Relaxed structures: Al2GaB3N6

One point defect at a time was put into Al2GaB3N6: B vacancy; Al vacancy; Ga-on-Al antisite. The perfect cell has 36 atoms. Its lattice was held, and the atoms relaxed.

A neutral B vacancy in Al2GaB3N6 (P31m), 36-atom cell, spin-polarized, relaxed in r2SCAN (VASP):
35
Lattice="4.2963 2.4805 4.7008 0 -4.961 4.7008 4.2963 -2.4805 -4.7008" pbc="T T T"
N 4.269 -2.496 -0.662
Al 4.302 -4.139 -0.027
Ga 5.73 -1.653 0.011
Al 2.863 -1.646 -0.027
N 4.313 -4.147 1.863
N 7.209 -4.137 1.877
N 2.861 -1.633 1.863
N 5.755 -1.638 1.937
N 4.318 0.87 1.877
N 1.419 -4.142 1.954
B 2.779 -4.974 2.442
B 5.768 -4.982 2.441
B 1.378 -2.548 2.442
B 4.3 -2.478 2.417
B 7.195 -2.512 2.444
B 2.865 0.045 2.441
B 5.719 0.046 2.444
N 2.883 -4.971 3.941
N 5.732 -4.918 3.941
N 1.433 -2.459 3.941
N 4.269 -2.496 3.932
N 7.192 -2.503 3.949
N 2.903 -0.018 3.941
N 5.725 0.039 3.949
Al 4.294 -4.131 4.669
Al 7.142 -4.124 4.696
Al 2.865 -1.657 4.669
Ga 5.73 -1.653 4.718
Al 4.296 0.806 4.696
Ga 1.44 -4.129 4.761
N 6.822 -3.95 6.528
N 4.286 0.442 6.528
N 1.764 -3.943 6.599
B 4.293 -2.483 7.145
N 4.263 -2.5 8.7

A neutral B vacancy in Al2GaB3N6 (P31m), 36-atom cell, spin-polarized, relaxed in PBEsol (VASP) (doubtful):
35
Lattice="4.2822 2.4723 4.713 0 -4.9447 4.713 4.2822 -2.4723 -4.713" pbc="T T T"
N 4.269 -2.48 -0.767
Al 4.289 -4.097 -0.039
Al 2.878 -1.654 -0.039
Ga 5.699 -1.655 0.005
N 4.308 -4.129 1.871
N 7.181 -4.138 1.894
N 2.86 -1.622 1.871
N 5.738 -1.632 1.941
N 4.289 0.87 1.894
N 1.406 -4.133 1.967
B 2.761 -4.969 2.448
B 5.742 -4.947 2.448
B 1.359 -2.542 2.448
B 4.29 -2.468 2.416
B 2.869 0.029 2.448
B 7.168 -2.483 2.452
B 5.716 0.032 2.452
N 2.867 -4.952 3.948
N 5.714 -4.904 3.947
N 1.428 -2.458 3.948
N 4.259 -2.486 3.934
N 2.893 -0.016 3.947
N 7.161 -2.49 3.958
N 5.706 0.029 3.958
Al 4.279 -4.116 4.691
Al 7.117 -4.107 4.733
Al 2.857 -1.653 4.691
Ga 5.706 -1.65 4.747
Al 4.284 0.8 4.733
Ga 1.434 -4.117 4.777
N 1.779 -3.918 6.618
N 6.787 -3.941 6.559
N 4.262 0.432 6.559
B 4.277 -2.475 7.17
N 4.25 -2.491 8.724

A neutral Ga-on-Al antisite in Al2GaB3N6 (P31m), 36-atom cell, relaxed in r2SCAN (VASP):
{"group": "R3", "cell": {"a": 8.593, "c": 14.102}, "sites": [["Al", "3a", 0, 0, 0.1119], ["Al", "3a", 0, 0, 0.7791], ["Al", "9b", 0.0002, 0.3334, 0.4454], ["B", "9b", 0.2214, 0.4445, 0.9378], ["B", "9b", 0.2217, 0.1104, 0.9388], ["B", "9b", 0.222, 0.4443, 0.2727], ["Ga", "3a", 0, 0, 0.4427], ["Ga", "9b", 0.0001, 0.6664, 0.4428], ["N", "3a", 0, 0, 0.3076], ["N", "3a", 0, 0, 0.6453], ["N", "3a", 0, 0, 0.9781], ["N", "9b", 0.0006, 0.6671, 0.9738], ["N", "9b", 0.0009, 0.3339, 0.9785], ["N", "9b", 0.2177, 0.4425, 0.1662], ["N", "9b", 0.2193, 0.4466, 0.8308], ["N", "9b", 0.2196, 0.4467, 0.4982]]}

A neutral Ga-on-Al antisite in Al2GaB3N6 (P31m), 36-atom cell, relaxed in PBEsol (VASP):
{"group": "R3", "cell": {"a": 8.564, "c": 14.139}, "sites": [["Al", "3a", 0, 0, 0.4453], ["Al", "3a", 0, 0, 0.7781], ["Al", "9b", 0.0001, 0.3336, 0.7783], ["B", "9b", 0.2216, 0.4444, 0.6049], ["B", "9b", 0.2219, 0.1106, 0.6058], ["B", "9b", 0.2222, 0.7777, 0.9397], ["Ga", "3a", 0, 0, 0.109], ["Ga", "9b", 0, 0.6663, 0.1091], ["N", "3a", 0, 0, 0.3113], ["N", "3a", 0, 0, 0.6441], ["N", "3a", 0, 0, 0.9741], ["N", "9b", 0.0005, 0.6671, 0.6404], ["N", "9b", 0.0007, 0.3338, 0.6445], ["N", "9b", 0.2185, 0.4428, 0.8332], ["N", "9b", 0.2197, 0.4463, 0.4981], ["N", "9b", 0.22, 0.4463, 0.1654]]}
